Relaxed structures: Ga3AlPAs3

In Ga3AlPAs3, one P atom in 4 was replaced by S, Ge or Sb. All runs used one cell of 32 atoms, in which the atoms and the lattice relaxed.

Ga3AlPAs3 (P3m1), relaxed in GAM (VASP):
{"group": "P3m1", "cell": {"a": 4.04, "c": 13.325}, "sites": [["Al", "1c", "2/3", "1/3", 0.5016], ["As", "1a", 0, 0, 0.4385], ["As", "1c", "2/3", "1/3", 0.1831], ["As", "1c", "2/3", "1/3", 0.6895], ["Ga", "1a", 0, 0, 0.2488], ["Ga", "1a", 0, 0, 0.7564], ["Ga", "1c", "2/3", "1/3", 0.9933], ["P", "1a", 0, 0, 0.9367]]}

Ga3AlPAs3 (P3m1), relaxed in r2SCAN+D3(BJ)-ATM (our DFT code):
{"group": "P3m1", "cell": {"a": 3.945, "c": 13.003}, "sites": [["Al", "1b", "1/3", "2/3", 0.499], ["As", "1b", "1/3", "2/3", 0.3102], ["As", "1b", "1/3", "2/3", 0.8163], ["As", "1c", "2/3", "1/3", 0.5632], ["Ga", "1b", "1/3", "2/3", 0.005], ["Ga", "1c", "2/3", "1/3", 0.2444], ["Ga", "1c", "2/3", "1/3", 0.7515], ["P", "1c", "2/3", "1/3", 0.0625]]}

Ga3AlPAs3 (P3m1), relaxed in HSE12 (VASP):
{"group": "P3m1", "cell": {"a": 3.953, "c": 13.022}, "sites": [["Al", "1c", "2/3", "1/3", 0.5011], ["As", "1a", 0, 0, 0.437], ["As", "1c", "2/3", "1/3", 0.1839], ["As", "1c", "2/3", "1/3", 0.6898], ["Ga", "1a", 0, 0, 0.2485], ["Ga", "1a", 0, 0, 0.7553], ["Ga", "1c", "2/3", "1/3", 0.995], ["P", "1a", 0, 0, 0.9374]]}

S substituting for P in Ga3AlPAs3 (P3m1), 1 in 4, spin-polarized, relaxed in r2SCAN (our DFT code):
{"group": "P3m1", "cell": {"a": 7.971, "c": 12.986}, "sites": [["Al", "1b", "1/3", "2/3", 0.499], ["Al", "3d", 0.3327, 0.1664, 0.4991], ["As", "1a", 0, 0, 0.5636], ["As", "1b", "1/3", "2/3", 0.3091], ["As", "1b", "1/3", "2/3", 0.8152], ["As", "3d", 0.334, 0.167, 0.3085], ["As", "3d", 0.3341, 0.167, 0.8166], ["As", "3d", 0.5001, 0.0003, 0.5622], ["Ga", "1a", 0, 0, 0.248], ["Ga", "1a", 0, 0, 0.7538], ["Ga", "1b", "1/3", "2/3", 0.0049], ["Ga", "3d", 0.0003, 0.5002, 0.2446], ["Ga", "3d", 0.0005, 0.5002, 0.752], ["Ga", "3d", 0.3479, 0.174, 0.0049], ["P", "3d", 0.0007, 0.5003, 0.0627], ["S", "1a", 0, 0, 0.0627]]}

S substituting for P in Ga3AlPAs3 (P3m1), 1 in 4, spin-polarized, relaxed in PBEsol (our DFT code):
{"group": "P3m1", "cell": {"a": 7.958, "c": 12.957}, "sites": [["Al", "1b", "1/3", "2/3", 0.4993], ["Al", "3d", 0.3326, 0.1663, 0.4988], ["As", "1a", 0, 0, 0.5638], ["As", "1b", "1/3", "2/3", 0.3091], ["As", "1b", "1/3", "2/3", 0.8152], ["As", "3d", 0.3339, 0.1669, 0.8167], ["As", "3d", 0.334, 0.167, 0.3079], ["As", "3d", 0.5002, 0.0005, 0.5624], ["Ga", "1a", 0, 0, 0.2473], ["Ga", "1a", 0, 0, 0.7539], ["Ga", "1b", "1/3", "2/3", 0.005], ["Ga", "3d", 0.0004, 0.5002, 0.7524], ["Ga", "3d", 0.0006, 0.5003, 0.2447], ["Ga", "3d", 0.3477, 0.1739, 0.0052], ["P", "3d", 0.0014, 0.5007, 0.0627], ["S", "1a", 0, 0, 0.0619]]}

S substituting for P in Ga3AlPAs3 (P3m1), 1 in 4, spin-polarized, relaxed in GAM (VASP):
{"group": "P3m1", "cell": {"a": 8.15, "c": 13.289}, "sites": [["Al", "1b", "1/3", "2/3", 0.4977], ["Al", "3d", 0.333, 0.1665, 0.4989], ["As", "1a", 0, 0, 0.5619], ["As", "1b", "1/3", "2/3", 0.3088], ["As", "1b", "1/3", "2/3", 0.8153], ["As", "3d", 0.0002, 0.5001, 0.5603], ["As", "3d", 0.3343, 0.1672, 0.8165], ["As", "3d", 0.3348, 0.1674, 0.3097], ["Ga", "1a", 0, 0, 0.2501], ["Ga", "1a", 0, 0, 0.7537], ["Ga", "1b", "1/3", "2/3", 0.0061], ["Ga", "3d", 0.0001, 0.5, 0.2438], ["Ga", "3d", 0.0009, 0.5004, 0.7512], ["Ga", "3d", 0.3501, 0.175, 0.0059], ["P", "3d", 0.5003, 0.0005, 0.0634], ["S", "1a", 0, 0, 0.0655]]}

S substituting for P in Ga3AlPAs3 (P3m1), 1 in 4, spin-polarized, relaxed in r2SCAN+D3(BJ)-ATM (our DFT code):
{"group": "P3m1", "cell": {"a": 7.941, "c": 12.936}, "sites": [["Al", "1b", "1/3", "2/3", 0.4991], ["Al", "3d", 0.3328, 0.1664, 0.499], ["As", "1a", 0, 0, 0.5636], ["As", "1b", "1/3", "2/3", 0.3092], ["As", "1b", "1/3", "2/3", 0.8152], ["As", "3d", 0.334, 0.167, 0.8166], ["As", "3d", 0.334, 0.167, 0.3085], ["As", "3d", 0.5002, 0.0003, 0.5622], ["Ga", "1a", 0, 0, 0.2478], ["Ga", "1a", 0, 0, 0.7537], ["Ga", "1b", "1/3", "2/3", 0.005], ["Ga", "3d", 0.0003, 0.5002, 0.2447], ["Ga", "3d", 0.0005, 0.5002, 0.7521], ["Ga", "3d", 0.3477, 0.1739, 0.005], ["P", "3d", 0.0008, 0.5004, 0.0626], ["S", "1a", 0, 0, 0.0623]]}

S substituting for P in Ga3AlPAs3 (P3m1), 1 in 4, spin-polarized, relaxed in HSE12 (VASP):
{"group": "P3m1", "cell": {"a": 7.949, "c": 12.955}, "sites": [["Al", "1b", "1/3", "2/3", 0.4988], ["Al", "3d", 0.3324, 0.1662, 0.499], ["As", "1a", 0, 0, 0.5638], ["As", "1b", "1/3", "2/3", 0.3091], ["As", "1b", "1/3", "2/3", 0.815], ["As", "3d", 0.3335, 0.1668, 0.3086], ["As", "3d", 0.3348, 0.1674, 0.8169], ["As", "3d", 0.5001, 0.0002, 0.5619], ["Ga", "1a", 0, 0, 0.2471], ["Ga", "1a", 0, 0, 0.7543], ["Ga", "1b", "1/3", "2/3", 0.005], ["Ga", "3d", 0, 0.5, 0.2445], ["Ga", "3d", 0.0002, 0.5001, 0.7518], ["Ga", "3d", 0.3481, 0.1741, 0.0056], ["P", "3d", 0.0002, 0.5001, 0.0626], ["S", "1a", 0, 0, 0.0625]]}

S substituting for P in Ga3AlPAs3 (P3m1), 1 in 4, spin-polarized, relaxed in HSE06 (VASP):
{"group": "P3m1", "cell": {"a": 7.977, "c": 13.0}, "sites": [["Al", "1b", "1/3", "2/3", 0.4989], ["Al", "3d", 0.3326, 0.1663, 0.499], ["As", "1a", 0, 0, 0.5636], ["As", "1b", "1/3", "2/3", 0.3092], ["As", "1b", "1/3", "2/3", 0.8148], ["As", "3d", 0.3338, 0.1669, 0.3087], ["As", "3d", 0.3346, 0.1673, 0.8168], ["As", "3d", 0.5001, 0.0002, 0.5618], ["Ga", "1a", 0, 0, 0.2478], ["Ga", "1a", 0, 0, 0.754], ["Ga", "1b", "1/3", "2/3", 0.0046], ["Ga", "3d", 0, 0.5, 0.7517], ["Ga", "3d", 0.0003, 0.5001, 0.2446], ["Ga", "3d", 0.3469, 0.1734, 0.0056], ["P", "3d", 0.0002, 0.5001, 0.0626], ["S", "1a", 0, 0, 0.063]]}

Ge substituting for P in Ga3AlPAs3 (P3m1), 1 in 4, relaxed in r2SCAN (our DFT code):
{"group": "P3m1", "cell": {"a": 7.93, "c": 13.122}, "sites": [["Al", "1b", "1/3", "2/3", 0.4968], ["Al", "3d", 0.3345, 0.1673, 0.5], ["As", "1a", 0, 0, 0.5639], ["As", "1b", "1/3", "2/3", 0.3086], ["As", "1b", "1/3", "2/3", 0.8174], ["As", "3d", 0.0018, 0.5009, 0.5632], ["As", "3d", 0.3346, 0.1673, 0.3127], ["As", "3d", 0.3362, 0.1681, 0.8156], ["Ga", "1a", 0, 0, 0.2462], ["Ga", "1a", 0, 0, 0.7519], ["Ga", "1b", "1/3", "2/3", 0.0062], ["Ga", "3d", 0.0014, 0.5007, 0.7501], ["Ga", "3d", 0.3358, 0.1679, 0.0033], ["Ga", "3d", 0.5008, 0.0016, 0.2436], ["Ge", "1a", 0, 0, 0.0639], ["P", "3d", 0.5009, 0.0018, 0.0624]]}

Ge substituting for P in Ga3AlPAs3 (P3m1), 1 in 4, relaxed in PBEsol (our DFT code):
{"group": "P3m1", "cell": {"a": 7.919, "c": 13.089}, "sites": [["Al", "1b", "1/3", "2/3", 0.4963], ["Al", "3d", 0.3346, 0.1673, 0.5], ["As", "1a", 0, 0, 0.5643], ["As", "1b", "1/3", "2/3", 0.3077], ["As", "1b", "1/3", "2/3", 0.8178], ["As", "3d", 0.002, 0.501, 0.5635], ["As", "3d", 0.3346, 0.1673, 0.3123], ["As", "3d", 0.3363, 0.1682, 0.8159], ["Ga", "1a", 0, 0, 0.2462], ["Ga", "1a", 0, 0, 0.7524], ["Ga", "1b", "1/3", "2/3", 0.0068], ["Ga", "3d", 0.0015, 0.5007, 0.7504], ["Ga", "3d", 0.3358, 0.1679, 0.0039], ["Ga", "3d", 0.5009, 0.0018, 0.2431], ["Ge", "1a", 0, 0, 0.0634], ["P", "3d", 0.501, 0.002, 0.0619]]}

Ge substituting for P in Ga3AlPAs3 (P3m1), 1 in 4, relaxed in GAM (VASP):
{"group": "P3m1", "cell": {"a": 8.111, "c": 13.423}, "sites": [["Al", "1b", "1/3", "2/3", 0.4961], ["Al", "3d", 0.3353, 0.1676, 0.4995], ["As", "1a", 0, 0, 0.5617], ["As", "1b", "1/3", "2/3", 0.3088], ["As", "1b", "1/3", "2/3", 0.8172], ["As", "3d", 0.002, 0.501, 0.5614], ["As", "3d", 0.3359, 0.168, 0.3136], ["As", "3d", 0.3367, 0.1684, 0.816], ["Ga", "1a", 0, 0, 0.2488], ["Ga", "1a", 0, 0, 0.7511], ["Ga", "1b", "1/3", "2/3", 0.0068], ["Ga", "3d", 0.0011, 0.5006, 0.7495], ["Ga", "3d", 0.3397, 0.1698, 0.0049], ["Ga", "3d", 0.5006, 0.0012, 0.2426], ["Ge", "1a", 0, 0, 0.0656], ["P", "3d", 0.5007, 0.0015, 0.0631]]}

Ge substituting for P in Ga3AlPAs3 (P3m1), 1 in 4, relaxed in r2SCAN+D3(BJ)-ATM (our DFT code):
{"group": "P3m1", "cell": {"a": 7.899, "c": 13.077}, "sites": [["Al", "1b", "1/3", "2/3", 0.4967], ["Al", "3d", 0.3346, 0.1673, 0.5], ["As", "1a", 0, 0, 0.564], ["As", "1b", "1/3", "2/3", 0.3085], ["As", "1b", "1/3", "2/3", 0.8176], ["As", "3d", 0.0019, 0.5009, 0.5633], ["As", "3d", 0.3347, 0.1673, 0.3128], ["As", "3d", 0.3362, 0.1681, 0.8157], ["Ga", "1a", 0, 0, 0.2463], ["Ga", "1a", 0, 0, 0.7519], ["Ga", "1b", "1/3", "2/3", 0.0063], ["Ga", "3d", 0.0015, 0.5007, 0.7501], ["Ga", "3d", 0.3358, 0.1679, 0.0033], ["Ga", "3d", 0.5008, 0.0017, 0.2435], ["Ge", "1a", 0, 0, 0.064], ["P", "3d", 0.5009, 0.0018, 0.0623]]}

Ge substituting for P in Ga3AlPAs3 (P3m1), 1 in 4, relaxed in HSE06 (VASP):
{"group": "P3m1", "cell": {"a": 7.941, "c": 13.148}, "sites": [["Al", "1b", "1/3", "2/3", 0.4968], ["Al", "3d", 0.3346, 0.1673, 0.5001], ["As", "1a", 0, 0, 0.5636], ["As", "1b", "1/3", "2/3", 0.3087], ["As", "1b", "1/3", "2/3", 0.8174], ["As", "3d", 0.0018, 0.5009, 0.5629], ["As", "3d", 0.3349, 0.1675, 0.313], ["As", "3d", 0.3363, 0.1682, 0.8153], ["Ga", "1a", 0, 0, 0.2475], ["Ga", "1a", 0, 0, 0.7516], ["Ga", "1b", "1/3", "2/3", 0.006], ["Ga", "3d", 0.0016, 0.5008, 0.7498], ["Ga", "3d", 0.337, 0.1685, 0.0027], ["Ga", "3d", 0.5008, 0.0016, 0.244], ["Ge", "1a", 0, 0, 0.0649], ["P", "3d", 0.5007, 0.0015, 0.0627]]}

Sb substituting for P in Ga3AlPAs3 (P3m1), 1 in 4, relaxed in r2SCAN (our DFT code):
{"group": "P3m1", "cell": {"a": 7.982, "c": 13.14}, "sites": [["Al", "1b", "1/3", "2/3", 0.4966], ["Al", "3d", 0.335, 0.1675, 0.5015], ["As", "1a", 0, 0, 0.564], ["As", "1b", "1/3", "2/3", 0.3078], ["As", "1b", "1/3", "2/3", 0.8158], ["As", "3d", 0.0023, 0.5012, 0.5626], ["As", "3d", 0.3368, 0.1684, 0.8131], ["As", "3d", 0.3381, 0.169, 0.3141], ["Ga", "1a", 0, 0, 0.2608], ["Ga", "1a", 0, 0, 0.7529], ["Ga", "1b", "1/3", "2/3", 0.0039], ["Ga", "3d", 0.0015, 0.5007, 0.7494], ["Ga", "3d", 0.3522, 0.1761, 0.0003], ["Ga", "3d", 0.5006, 0.0012, 0.2442], ["P", "3d", 0.5006, 0.0012, 0.062], ["Sb", "1a", 0, 0, 0.0644]]}

Sb substituting for P in Ga3AlPAs3 (P3m1), 1 in 4, relaxed in PBEsol (our DFT code):
{"group": "P3m1", "cell": {"a": 7.97, "c": 13.109}, "sites": [["Al", "1b", "1/3", "2/3", 0.4961], ["Al", "3d", 0.3351, 0.1676, 0.5016], ["As", "1a", 0, 0, 0.5642], ["As", "1b", "1/3", "2/3", 0.3071], ["As", "1b", "1/3", "2/3", 0.8161], ["As", "3d", 0.0027, 0.5013, 0.5628], ["As", "3d", 0.3369, 0.1684, 0.8132], ["As", "3d", 0.3385, 0.1693, 0.3138], ["Ga", "1a", 0, 0, 0.2613], ["Ga", "1a", 0, 0, 0.7533], ["Ga", "1b", "1/3", "2/3", 0.0043], ["Ga", "3d", 0.0017, 0.5008, 0.7496], ["Ga", "3d", 0.3523, 0.1762, 0.0005], ["Ga", "3d", 0.5006, 0.0012, 0.2438], ["P", "3d", 0.5005, 0.001, 0.0618], ["Sb", "1a", 0, 0, 0.0645]]}

Sb substituting for P in Ga3AlPAs3 (P3m1), 1 in 4, relaxed in GAM (VASP):
{"group": "P3m1", "cell": {"a": 8.156, "c": 13.432}, "sites": [["Al", "1b", "1/3", "2/3", 0.4961], ["Al", "3d", 0.3355, 0.1678, 0.5007], ["As", "1a", 0, 0, 0.5619], ["As", "1b", "1/3", "2/3", 0.308], ["As", "1b", "1/3", "2/3", 0.8163], ["As", "3d", 0.0022, 0.5011, 0.5611], ["As", "3d", 0.337, 0.1685, 0.8137], ["As", "3d", 0.3382, 0.1691, 0.3145], ["Ga", "1a", 0, 0, 0.2617], ["Ga", "1a", 0, 0, 0.7522], ["Ga", "1b", "1/3", "2/3", 0.0055], ["Ga", "3d", 0.0012, 0.5006, 0.7493], ["Ga", "3d", 0.3531, 0.1765, 0.0018], ["Ga", "3d", 0.5005, 0.0011, 0.2433], ["P", "3d", 0.501, 0.002, 0.0626], ["Sb", "1a", 0, 0, 0.0653]]}

Sb substituting for P in Ga3AlPAs3 (P3m1), 1 in 4, relaxed in r2SCAN+D3(BJ)-ATM (our DFT code):
{"group": "P3m1", "cell": {"a": 7.951, "c": 13.092}, "sites": [["Al", "1b", "1/3", "2/3", 0.4965], ["Al", "3d", 0.3351, 0.1675, 0.5015], ["As", "1a", 0, 0, 0.564], ["As", "1b", "1/3", "2/3", 0.3077], ["As", "1b", "1/3", "2/3", 0.8159], ["As", "3d", 0.0024, 0.5012, 0.5626], ["As", "3d", 0.3368, 0.1684, 0.8131], ["As", "3d", 0.3382, 0.1691, 0.3141], ["Ga", "1a", 0, 0, 0.261], ["Ga", "1a", 0, 0, 0.7529], ["Ga", "1b", "1/3", "2/3", 0.004], ["Ga", "3d", 0.0016, 0.5008, 0.7494], ["Ga", "3d", 0.3522, 0.1761, 0.0002], ["Ga", "3d", 0.5006, 0.0012, 0.2441], ["P", "3d", 0.5005, 0.0011, 0.062], ["Sb", "1a", 0, 0, 0.0645]]}

Sb substituting for P in Ga3AlPAs3 (P3m1), 1 in 4, relaxed in HSE12 (VASP):
{"group": "P3m1", "cell": {"a": 7.967, "c": 13.11}, "sites": [["Al", "1b", "1/3", "2/3", 0.4965], ["Al", "3d", 0.3351, 0.1675, 0.5014], ["As", "1a", 0, 0, 0.5637], ["As", "1b", "1/3", "2/3", 0.3079], ["As", "1b", "1/3", "2/3", 0.8157], ["As", "3d", 0.0023, 0.5012, 0.5624], ["As", "3d", 0.3368, 0.1684, 0.8129], ["As", "3d", 0.3381, 0.169, 0.3141], ["Ga", "1a", 0, 0, 0.2612], ["Ga", "1a", 0, 0, 0.7529], ["Ga", "1b", "1/3", "2/3", 0.004], ["Ga", "3d", 0.0015, 0.5008, 0.7494], ["Ga", "3d", 0.3521, 0.176, 0.0003], ["Ga", "3d", 0.5006, 0.0011, 0.2446], ["P", "3d", 0.5005, 0.001, 0.0621], ["Sb", "1a", 0, 0, 0.0645]]}

Sb substituting for P in Ga3AlPAs3 (P3m1), 1 in 4, relaxed in HSE06 (VASP):
{"group": "P3m1", "cell": {"a": 7.99, "c": 13.149}, "sites": [["Al", "1b", "1/3", "2/3", 0.4966], ["Al", "3d", 0.3351, 0.1676, 0.5014], ["As", "1a", 0, 0, 0.5636], ["As", "1b", "1/3", "2/3", 0.3079], ["As", "1b", "1/3", "2/3", 0.8157], ["As", "3d", 0.0023, 0.5012, 0.5624], ["As", "3d", 0.3368, 0.1684, 0.813], ["As", "3d", 0.3381, 0.169, 0.3141], ["Ga", "1a", 0, 0, 0.2612], ["Ga", "1a", 0, 0, 0.7528], ["Ga", "1b", "1/3", "2/3", 0.004], ["Ga", "3d", 0.0014, 0.5007, 0.7494], ["Ga", "3d", 0.3522, 0.1761, 0.0004], ["Ga", "3d", 0.5005, 0.0011, 0.2444], ["P", "3d", 0.5005, 0.0011, 0.0621], ["Sb", "1a", 0, 0, 0.0645]]}
